Trigonal ScGa3Al2N6 from first principles

ScGa3Al2N6 was built from InGa3Al2N6 (P3m1; itself made from GaN by substitution) by replacing In by Sc.

How was it computed?
VASP relaxed the cell in PBEsol, with PBE PAW potentials (N, Al, Sc_sv, Ga_d), a 520 eV cutoff, Gaussian smearing of 0.1 eV. That geometry also served for the hybrid HSE06+D3(BJ)-ATM (our DFT code). A copy was also relaxed with the machine-learned potential PET-OMAD-S.

Computing times, on virtual CPUs of a shared Intel Xeon (Granite Rapids) server
Method | k-points | One run
PBEsol (VASP) | 11×11×2 | not given
r2SCAN (our DFT code) | 11×11×2 | 48 s on 1 CPU
HSE06+D3(BJ)-ATM (our DFT code) | 6×6×1 | 2.1 min on 1 CPU
PET-OMAD-S | n/a | under 1 s on 1 CPU
One run is the wall time to compute the 12-atom cell from scratch, at fixed geometry with those k-points, plus any analysis of its bands, orbitals and charges, which differs between methods.

Where are the atoms?
The crystal is trigonal, P3m1 (No. 156), with a = 3.201 Å, c = 15.591 Å. Its sites are N 1c (2/3, 1/3, 0.2839), 1b (1/3, 2/3, 0.1196), 1c (2/3, 1/3, 0.6297), 1b (1/3, 2/3, 0.4709), 1c (2/3, 1/3, 0.9535), 1b (1/3, 2/3, 0.7961); Al 1c (2/3, 1/3, 0.5078), 1c (2/3, 1/3, 0.8314); Ga 1c (2/3, 1/3, 0.1593), 1b (1/3, 2/3, 0.6700), 1b (1/3, 2/3, 0.9938); Sc 1b (1/3, 2/3, 0.3340).

What is known of its stability?
At 0 K, PET-OMAD-S finds no imaginary vibration in a supercell of 48 atoms.

What does the calculation predict?
Property | Method and value
Band gap (eV) | PBEsol gives 2.62, HSE06+D3(BJ)-ATM gives 3.86
Formation energy (eV/atom) | PBEsol gives −1.064, PET-OMAD-S gives −1.056
Volume per atom (Å³) | PBEsol gives 11.53, PET-OMAD-S gives 11.53
Bulk modulus (GPa) | PET-OMAD-S gives 177
Harmonic-mean hole mass (m_e) | PBEsol gives 0.82

In PBEsol the gap is direct; the valence edge is mainly N p; the conduction edge is mainly N s and Ga s.